Relaxed structures: Pd

Superlattices of Pd and Co were built with (111) interfaces. Each has n planes of Pd and then n of Co, and n was varied. Each stands free: its atoms and lattice relaxed, so the two kinds of layer share one in-plane lattice. The two pure crystals are given unstrained, in the same structure.

CoPd (R-3m), 1 + 1 superlattice, spin-polarized, relaxed in PBE (VASP):
{"group": "R-3m", "cell": {"a": 2.679, "c": 12.899}, "sites": [["Co", "3a", 0, 0, 0], ["Pd", "3b", 0, 0, 0.5]]}

CoPd (R-3m), 1 + 1 superlattice, spin-polarized, relaxed in PBEsol (GPAW):
{"group": "R-3m", "cell": {"a": 2.643, "c": 12.713}, "sites": [["Co", "3a", 0, 0, 0], ["Pd", "3b", 0, 0, 0.5]]}

CoPd (R-3m), 1 + 1 superlattice, spin-polarized, relaxed in r2SCAN (VASP):
{"group": "R-3m", "cell": {"a": 2.661, "c": 12.848}, "sites": [["Co", "3a", 0, 0, 0], ["Pd", "3b", 0, 0, 0.5]]}

CoPd (R-3m), 2 + 2 superlattice, spin-polarized, relaxed in PBE (VASP):
{"group": "R-3m", "cell": {"a": 2.681, "c": 25.676}, "sites": [["Co", "6c", 0, 0, 0.1301], ["Pd", "6c", 0, 0, 0.3799]]}

CoPd (P-3m1), 3 + 3 superlattice, spin-polarized, relaxed in PBE (VASP):
{"group": "P-3m1", "cell": {"a": 2.673, "c": 12.89}, "sites": [["Co", "1b", 0, 0, 0.5], ["Co", "2d", "1/3", "2/3", 0.3501], ["Pd", "1a", 0, 0, 0], ["Pd", "2d", "1/3", "2/3", 0.8149]]}
